Relaxed structures: CsPbBr3

Shear strain was applied to CsPbBr3 between [001] and [110]. The strain is the decrease of the right angle between them, in hundredths of a radian. Only the atoms relaxed in the strained cells.

CsPbBr3 (Pm-3m), unstable to distortion according to a learned potential, relaxed in PBE+SOC (SIESTA):
{"group": "Pm-3m", "cell": {"a": 6.007}, "sites": [["Br", "3c", 0, 0.5, 0.5], ["Cs", "1a", 0, 0, 0], ["Pb", "1b", 0.5, 0.5, 0.5]]}

CsPbBr3 (Pm-3m), +0.75% shear strain between [001] and [110], relaxed in PBE (our DFT code):
{"group": "C2/m", "cell": {"a": 8.5, "b": 8.5, "c": 6.011, "beta": 90.43}, "sites": [["Br", "2b", 0, 0.5, 0], ["Br", "4f", 0.25, 0.25, 0.5], ["Cs", "2a", 0, 0, 0], ["Pb", "2d", 0, 0.5, 0.5]]}

CsPbBr3 (Pm-3m), +0.75% shear strain between [001] and [110], relaxed in PBEsol (Quantum ESPRESSO):
{"group": "C2/m", "cell": {"a": 8.313, "b": 8.313, "c": 5.878, "beta": 90.43}, "sites": [["Br", "2b", 0, 0.5, 0], ["Br", "4f", 0.25, 0.25, 0.5], ["Cs", "2a", 0, 0, 0], ["Pb", "2d", 0, 0.5, 0.5]]}

CsPbBr3 (Pm-3m), +0.75% shear strain between [001] and [110], relaxed in LAK (VASP):
{"group": "C2/m", "cell": {"a": 8.488, "b": 8.488, "c": 6.002, "beta": 90.43}, "sites": [["Br", "2b", 0, 0.5, 0], ["Br", "4f", 0.25, 0.25, 0.5], ["Cs", "2a", 0, 0, 0], ["Pb", "2d", 0, 0.5, 0.5]]}

CsPbBr3 (Pm-3m), +0.75% shear strain between [001] and [110], relaxed in PBE+SOC (SIESTA):
{"group": "C2/m", "cell": {"a": 8.495, "b": 8.494, "c": 6.007, "beta": 90.43}, "sites": [["Br", "2b", 0, 0.5, 0], ["Br", "4f", 0.25, 0.25, 0.5], ["Cs", "2a", 0, 0, 0], ["Pb", "2d", 0, 0.5, 0.5]]}

CsPbBr3 (Pm-3m), +1.5% shear strain between [001] and [110], relaxed in PBE (our DFT code):
{"group": "C2/m", "cell": {"a": 8.5, "b": 8.5, "c": 6.011, "beta": 90.86}, "sites": [["Br", "2b", 0, 0.5, 0], ["Br", "4f", 0.25, 0.25, 0.5], ["Cs", "2a", 0, 0, 0], ["Pb", "2d", 0, 0.5, 0.5]]}

CsPbBr3 (Pm-3m), +1.5% shear strain between [001] and [110], relaxed in PBEsol (Quantum ESPRESSO):
{"group": "C2/m", "cell": {"a": 8.313, "b": 8.313, "c": 5.878, "beta": 90.86}, "sites": [["Br", "2b", 0, 0.5, 0], ["Br", "4f", 0.25, 0.25, 0.5], ["Cs", "2a", 0, 0, 0], ["Pb", "2d", 0, 0.5, 0.5]]}

CsPbBr3 (Pm-3m), +1.5% shear strain between [001] and [110], relaxed in LAK (VASP):
{"group": "C2/m", "cell": {"a": 8.488, "b": 8.488, "c": 6.002, "beta": 90.86}, "sites": [["Br", "2b", 0, 0.5, 0], ["Br", "4f", 0.25, 0.25, 0.5], ["Cs", "2a", 0, 0, 0], ["Pb", "2d", 0, 0.5, 0.5]]}

CsPbBr3 (Pm-3m), +1.5% shear strain between [001] and [110], relaxed in PBE+SOC (SIESTA):
{"group": "C2/m", "cell": {"a": 8.495, "b": 8.494, "c": 6.007, "beta": 90.86}, "sites": [["Br", "2b", 0, 0.5, 0], ["Br", "4f", 0.25, 0.25, 0.5], ["Cs", "2a", 0, 0, 0], ["Pb", "2d", 0, 0.5, 0.5]]}

CsPbBr3 (Pm-3m), +2.25% shear strain between [001] and [110], relaxed in PBE (our DFT code):
{"group": "C2/m", "cell": {"a": 8.501, "b": 8.5, "c": 6.011, "beta": 91.29}, "sites": [["Br", "2b", 0, 0.5, 0], ["Br", "4f", 0.25, 0.25, 0.5], ["Cs", "2a", 0, 0, 0], ["Pb", "2d", 0, 0.5, 0.5]]}

CsPbBr3 (Pm-3m), +2.25% shear strain between [001] and [110], relaxed in PBEsol (Quantum ESPRESSO):
{"group": "C2/m", "cell": {"a": 8.313, "b": 8.313, "c": 5.879, "beta": 91.29}, "sites": [["Br", "2b", 0, 0.5, 0], ["Br", "4f", 0.25, 0.25, 0.5], ["Cs", "2a", 0, 0, 0], ["Pb", "2d", 0, 0.5, 0.5]]}

CsPbBr3 (Pm-3m), +2.25% shear strain between [001] and [110], relaxed in LAK (VASP):
{"group": "C2/m", "cell": {"a": 8.488, "b": 8.488, "c": 6.002, "beta": 91.29}, "sites": [["Br", "2b", 0, 0.5, 0], ["Br", "4f", 0.25, 0.25, 0.5], ["Cs", "2a", 0, 0, 0], ["Pb", "2d", 0, 0.5, 0.5]]}

CsPbBr3 (Pm-3m), +2.25% shear strain between [001] and [110], relaxed in PBE+SOC (SIESTA):
{"group": "C2/m", "cell": {"a": 8.495, "b": 8.494, "c": 6.007, "beta": 91.29}, "sites": [["Br", "2b", 0, 0.5, 0], ["Br", "4f", 0.25, 0.25, 0.5], ["Cs", "2a", 0, 0, 0], ["Pb", "2d", 0, 0.5, 0.5]]}
